Relaxed structures: Mg2Hg2SSe3

In Mg2Hg2SSe3, every Hg atom was replaced by Zn or Pb. Each began in the structure of Mg2Hg2SSe3, and the atoms and the lattice relaxed within its symmetry.

Mg2Hg2SSe3 (P3m1), relaxed in HSE06 (our DFT code):
{"group": "P3m1", "cell": {"a": 4.258, "c": 13.762}, "sites": [["Hg", "1c", "2/3", "1/3", 0.2549], ["Hg", "1c", "2/3", "1/3", 0.7435], ["Mg", "1b", "1/3", "2/3", 0.5058], ["Mg", "1b", "1/3", "2/3", 0.9946], ["S", "1b", "1/3", "2/3", 0.6844], ["Se", "1b", "1/3", "2/3", 0.1828], ["Se", "1c", "2/3", "1/3", 0.4481], ["Se", "1c", "2/3", "1/3", 0.9376]]}

Mg2Hg2SSe3 (P3m1), relaxed in rVV10 (VASP):
{"group": "P3m1", "cell": {"a": 4.31, "c": 13.982}, "sites": [["Hg", "1c", "2/3", "1/3", 0.2567], ["Hg", "1c", "2/3", "1/3", 0.744], ["Mg", "1b", "1/3", "2/3", 0.5059], ["Mg", "1b", "1/3", "2/3", 0.9934], ["S", "1b", "1/3", "2/3", 0.682], ["Se", "1b", "1/3", "2/3", 0.18], ["Se", "1c", "2/3", "1/3", 0.4505], ["Se", "1c", "2/3", "1/3", 0.9391]]}

Mg2Hg2SSe3 (P3m1), relaxed in SCAN (VASP):
{"group": "P3m1", "cell": {"a": 4.241, "c": 13.703}, "sites": [["Hg", "1c", "2/3", "1/3", 0.2553], ["Hg", "1c", "2/3", "1/3", 0.7442], ["Mg", "1b", "1/3", "2/3", 0.505], ["Mg", "1b", "1/3", "2/3", 0.9942], ["S", "1b", "1/3", "2/3", 0.6837], ["Se", "1b", "1/3", "2/3", 0.1824], ["Se", "1c", "2/3", "1/3", 0.4486], ["Se", "1c", "2/3", "1/3", 0.9383]]}

Mg2Hg2SSe3 (P3m1), relaxed in vdW-DF-cx (SIESTA):
{"group": "P3m1", "cell": {"a": 4.289, "c": 13.751}, "sites": [["Hg", "1c", "2/3", "1/3", 0.2545], ["Hg", "1c", "2/3", "1/3", 0.7414], ["Mg", "1b", "1/3", "2/3", 0.5062], ["Mg", "1b", "1/3", "2/3", 0.9937], ["S", "1b", "1/3", "2/3", 0.6862], ["Se", "1b", "1/3", "2/3", 0.1834], ["Se", "1c", "2/3", "1/3", 0.4492], ["Se", "1c", "2/3", "1/3", 0.9372]]}

Mg2Zn2SSe3 (P3m1), relaxed in HSE06 (our DFT code):
{"group": "P3m1", "cell": {"a": 4.067, "c": 13.339}, "sites": [["Mg", "1b", "1/3", "2/3", 0.508], ["Mg", "1b", "1/3", "2/3", 0.9977], ["S", "1b", "1/3", "2/3", 0.6921], ["Se", "1b", "1/3", "2/3", 0.1916], ["Se", "1c", "2/3", "1/3", 0.438], ["Se", "1c", "2/3", "1/3", 0.9281], ["Zn", "1c", "2/3", "1/3", 0.2531], ["Zn", "1c", "2/3", "1/3", 0.7431]]}

Mg2Zn2SSe3 (P3m1), relaxed in PBEsol (our DFT code):
{"group": "P3m1", "cell": {"a": 4.029, "c": 13.285}, "sites": [["Mg", "1b", "1/3", "2/3", 0.5087], ["Mg", "1b", "1/3", "2/3", 0.9983], ["S", "1b", "1/3", "2/3", 0.6933], ["Se", "1b", "1/3", "2/3", 0.1926], ["Se", "1c", "2/3", "1/3", 0.4365], ["Se", "1c", "2/3", "1/3", 0.9264], ["Zn", "1c", "2/3", "1/3", 0.2532], ["Zn", "1c", "2/3", "1/3", 0.7428]]}

Mg2Zn2SSe3 (P3m1), relaxed in rVV10 (VASP):
{"group": "P3m1", "cell": {"a": 4.097, "c": 13.467}, "sites": [["Mg", "1b", "1/3", "2/3", 0.5085], ["Mg", "1b", "1/3", "2/3", 0.9974], ["S", "1b", "1/3", "2/3", 0.6916], ["Se", "1b", "1/3", "2/3", 0.1908], ["Se", "1c", "2/3", "1/3", 0.4386], ["Se", "1c", "2/3", "1/3", 0.9281], ["Zn", "1c", "2/3", "1/3", 0.2536], ["Zn", "1c", "2/3", "1/3", 0.743]]}

Mg2Zn2SSe3 (P3m1), relaxed in SCAN (VASP):
{"group": "P3m1", "cell": {"a": 4.035, "c": 13.286}, "sites": [["Mg", "1b", "1/3", "2/3", 0.5078], ["Mg", "1b", "1/3", "2/3", 0.9978], ["S", "1b", "1/3", "2/3", 0.6924], ["Se", "1b", "1/3", "2/3", 0.1913], ["Se", "1c", "2/3", "1/3", 0.4368], ["Se", "1c", "2/3", "1/3", 0.9279], ["Zn", "1c", "2/3", "1/3", 0.2532], ["Zn", "1c", "2/3", "1/3", 0.7447]]}

Mg2Pb2SSe3 (P3m1), unstable to distortion according to a learned potential, relaxed in HSE06 (our DFT code):
{"group": "P3m1", "cell": {"a": 4.292, "c": 15.812}, "sites": [["Mg", "1b", "1/3", "2/3", 0.5088], ["Mg", "1b", "1/3", "2/3", 0.9971], ["Pb", "1c", "2/3", "1/3", 0.2561], ["Pb", "1c", "2/3", "1/3", 0.7459], ["S", "1b", "1/3", "2/3", 0.6674], ["Se", "1b", "1/3", "2/3", 0.1649], ["Se", "1c", "2/3", "1/3", 0.4613], ["Se", "1c", "2/3", "1/3", 0.9502]]}

Mg2Pb2SSe3 (P3m1), unstable to distortion according to a learned potential, relaxed in PBEsol (our DFT code):
{"group": "P3m1", "cell": {"a": 4.271, "c": 15.617}, "sites": [["Mg", "1b", "1/3", "2/3", 0.5086], ["Mg", "1b", "1/3", "2/3", 0.997], ["Pb", "1c", "2/3", "1/3", 0.2575], ["Pb", "1c", "2/3", "1/3", 0.7471], ["S", "1b", "1/3", "2/3", 0.6679], ["Se", "1b", "1/3", "2/3", 0.1652], ["Se", "1c", "2/3", "1/3", 0.4597], ["Se", "1c", "2/3", "1/3", 0.9486]]}

Mg2Pb2SSe3 (P3m1), unstable to distortion according to a learned potential, relaxed in r2SCAN (our DFT code):
{"group": "P3m1", "cell": {"a": 4.273, "c": 15.851}, "sites": [["Mg", "1b", "1/3", "2/3", 0.5085], ["Mg", "1b", "1/3", "2/3", 0.9974], ["Pb", "1c", "2/3", "1/3", 0.2568], ["Pb", "1c", "2/3", "1/3", 0.7468], ["S", "1b", "1/3", "2/3", 0.6666], ["Se", "1b", "1/3", "2/3", 0.1643], ["Se", "1c", "2/3", "1/3", 0.4611], ["Se", "1c", "2/3", "1/3", 0.9503]]}

Mg2Pb2SSe3 (P3m1), unstable to distortion according to a learned potential, relaxed in rVV10 (VASP):
{"group": "P3m1", "cell": {"a": 4.318, "c": 15.878}, "sites": [["Mg", "1b", "1/3", "2/3", 0.5087], ["Mg", "1b", "1/3", "2/3", 0.9969], ["Pb", "1c", "2/3", "1/3", 0.2585], ["Pb", "1c", "2/3", "1/3", 0.7477], ["S", "1b", "1/3", "2/3", 0.6662], ["Se", "1b", "1/3", "2/3", 0.1638], ["Se", "1c", "2/3", "1/3", 0.4606], ["Se", "1c", "2/3", "1/3", 0.9493]]}

Mg2Pb2SSe3 (P3m1), unstable to distortion according to a learned potential, relaxed in SCAN (VASP):
{"group": "P3m1", "cell": {"a": 4.257, "c": 15.785}, "sites": [["Mg", "1b", "1/3", "2/3", 0.5083], ["Mg", "1b", "1/3", "2/3", 0.9971], ["Pb", "1c", "2/3", "1/3", 0.2573], ["Pb", "1c", "2/3", "1/3", 0.7475], ["S", "1b", "1/3", "2/3", 0.6664], ["Se", "1b", "1/3", "2/3", 0.1641], ["Se", "1c", "2/3", "1/3", 0.4608], ["Se", "1c", "2/3", "1/3", 0.9502]]}

Mg2Pb2SSe3 (P3m1), unstable to distortion according to a learned potential, relaxed in vdW-DF-cx (SIESTA):
{"group": "P3m1", "cell": {"a": 4.316, "c": 15.796}, "sites": [["Mg", "1b", "1/3", "2/3", 0.5084], ["Mg", "1b", "1/3", "2/3", 0.9969], ["Pb", "1c", "2/3", "1/3", 0.2586], ["Pb", "1c", "2/3", "1/3", 0.7479], ["S", "1b", "1/3", "2/3", 0.6676], ["Se", "1b", "1/3", "2/3", 0.1653], ["Se", "1c", "2/3", "1/3", 0.4592], ["Se", "1c", "2/3", "1/3", 0.9479]]}

Mg2Pb2SSe3 (P3m1), held on the lattice of Mg2Hg2SSe3, relaxed in HSE06 (our DFT code):
{"group": "P3m1", "cell": {"a": 4.258, "c": 13.761}, "sites": [["Mg", "1b", "1/3", "2/3", 0.5027], ["Mg", "1b", "1/3", "2/3", 0.9851], ["Pb", "1c", "2/3", "1/3", 0.2572], ["Pb", "1c", "2/3", "1/3", 0.7437], ["S", "1b", "1/3", "2/3", 0.6727], ["Se", "1b", "1/3", "2/3", 0.1648], ["Se", "1c", "2/3", "1/3", 0.4704], ["Se", "1c", "2/3", "1/3", 0.9551]]}

Mg2Pb2SSe3 (P3m1), held on the lattice of Mg2Hg2SSe3, relaxed in PBEsol (our DFT code):
{"group": "P3m1", "cell": {"a": 4.24, "c": 13.659}, "sites": [["Mg", "1b", "1/3", "2/3", 0.5014], ["Mg", "1b", "1/3", "2/3", 0.9833], ["Pb", "1c", "2/3", "1/3", 0.2581], ["Pb", "1c", "2/3", "1/3", 0.7442], ["S", "1b", "1/3", "2/3", 0.6729], ["Se", "1b", "1/3", "2/3", 0.1646], ["Se", "1c", "2/3", "1/3", 0.4714], ["Se", "1c", "2/3", "1/3", 0.9558]]}

Mg2Pb2SSe3 (P3m1), held on the lattice of Mg2Hg2SSe3, relaxed in r2SCAN (our DFT code):
{"group": "P3m1", "cell": {"a": 4.257, "c": 13.767}, "sites": [["Mg", "1b", "1/3", "2/3", 0.5022], ["Mg", "1b", "1/3", "2/3", 0.9851], ["Pb", "1c", "2/3", "1/3", 0.2575], ["Pb", "1c", "2/3", "1/3", 0.7444], ["S", "1b", "1/3", "2/3", 0.6722], ["Se", "1b", "1/3", "2/3", 0.1645], ["Se", "1c", "2/3", "1/3", 0.4704], ["Se", "1c", "2/3", "1/3", 0.9555]]}

Mg2Pb2SSe3 (P3m1), held on the lattice of Mg2Hg2SSe3, relaxed in rVV10 (VASP):
{"group": "P3m1", "cell": {"a": 4.31, "c": 13.98}, "sites": [["Mg", "1b", "1/3", "2/3", 0.5022], ["Mg", "1b", "1/3", "2/3", 0.9848], ["Pb", "1c", "2/3", "1/3", 0.2585], ["Pb", "1c", "2/3", "1/3", 0.7451], ["S", "1b", "1/3", "2/3", 0.671], ["Se", "1b", "1/3", "2/3", 0.1637], ["Se", "1c", "2/3", "1/3", 0.4705], ["Se", "1c", "2/3", "1/3", 0.9558]]}

Mg2Pb2SSe3 (P3m1), held on the lattice of Mg2Hg2SSe3, relaxed in SCAN (VASP):
{"group": "P3m1", "cell": {"a": 4.241, "c": 13.703}, "sites": [["Mg", "1b", "1/3", "2/3", 0.5006], ["Mg", "1b", "1/3", "2/3", 0.9849], ["Pb", "1c", "2/3", "1/3", 0.2582], ["Pb", "1c", "2/3", "1/3", 0.7451], ["S", "1b", "1/3", "2/3", 0.6709], ["Se", "1b", "1/3", "2/3", 0.1645], ["Se", "1c", "2/3", "1/3", 0.4709], ["Se", "1c", "2/3", "1/3", 0.9566]]}
